Relaxed structures: Ru2FeSi

In Ru2FeSi, one Ru atom in 16 was replaced by Co, Pd or Au. All runs used one cell of 32 atoms, in which the atoms and the lattice relaxed.

Co substituting for Ru in Ru2FeSi (Fm-3m), 1 in 16, spin-polarized, relaxed in PBE (Quantum ESPRESSO):
{"group": "F-43m", "cell": {"a": 11.781}, "sites": [["Co", "4a", 0, 0, 0], ["Fe", "16e", 0.1222, 0.1222, 0.1222], ["Fe", "16e", 0.125, 0.125, 0.625], ["Ru", "4b", 0, 0, 0.5], ["Ru", "4c", 0.25, 0.25, 0.25], ["Ru", "4d", 0.25, 0.25, 0.75], ["Ru", "24f", 0, 0, 0.2491], ["Ru", "24g", 0.0005, 0.25, 0.25], ["Si", "16e", 0.1249, 0.1249, 0.8751], ["Si", "16e", 0.1261, 0.1261, 0.3739]]}

Pd substituting for Ru in Ru2FeSi (Fm-3m), 1 in 16, spin-polarized, relaxed in PBE (Quantum ESPRESSO):
{"group": "F-43m", "cell": {"a": 11.834}, "sites": [["Fe", "16e", 0.1248, 0.1248, 0.6248], ["Fe", "16e", 0.1265, 0.1265, 0.1265], ["Pd", "4a", 0, 0, 0], ["Ru", "4b", 0, 0, 0.5], ["Ru", "4c", 0.25, 0.25, 0.25], ["Ru", "4d", 0.25, 0.25, 0.75], ["Ru", "24f", 0, 0, 0.2487], ["Ru", "24g", 0.0001, 0.25, 0.25], ["Si", "16e", 0.1248, 0.1248, 0.3752], ["Si", "16e", 0.1278, 0.1278, 0.8722]]}

Au substituting for Ru in Ru2FeSi (Fm-3m), 1 in 16, spin-polarized, relaxed in PBE (Quantum ESPRESSO):
{"group": "F-43m", "cell": {"a": 11.863}, "sites": [["Au", "4a", 0, 0, 0], ["Fe", "16e", 0.1243, 0.1243, 0.6243], ["Fe", "16e", 0.1277, 0.1277, 0.1277], ["Ru", "4b", 0, 0, 0.5], ["Ru", "4c", 0.25, 0.25, 0.25], ["Ru", "4d", 0.25, 0.25, 0.75], ["Ru", "24f", 0, 0, 0.2482], ["Ru", "24g", 0.0002, 0.25, 0.75], ["Si", "16e", 0.1248, 0.1248, 0.3752], ["Si", "16e", 0.1303, 0.1303, 0.8697]]}
